Relaxed structures: Fe2PdPtTe8

In Fe2PdPtTe8, every Pt atom was replaced by Ni or Cu. Each began in the structure of Fe2PdPtTe8, and the atoms and the lattice relaxed within its symmetry.

Fe2NiPdTe8 (C2/m), held on the lattice of Fe2PdPtTe8, spin-polarized, relaxed in PBEsol (GPAW):
{"group": "C2/m", "cell": {"a": 10.592, "b": 7.684, "c": 8.518, "beta": 127.41}, "sites": [["Fe", "4e", 0.25, 0.25, 0], ["Ni", "2c", 0, 0, 0.5], ["Pd", "2d", 0, 0.5, 0.5], ["Te", "4i", 0.0486, 0, 0.8481], ["Te", "4i", 0.0505, 0.5, 0.8532], ["Te", "8j", 0.2095, 0.2396, 0.6749]]}
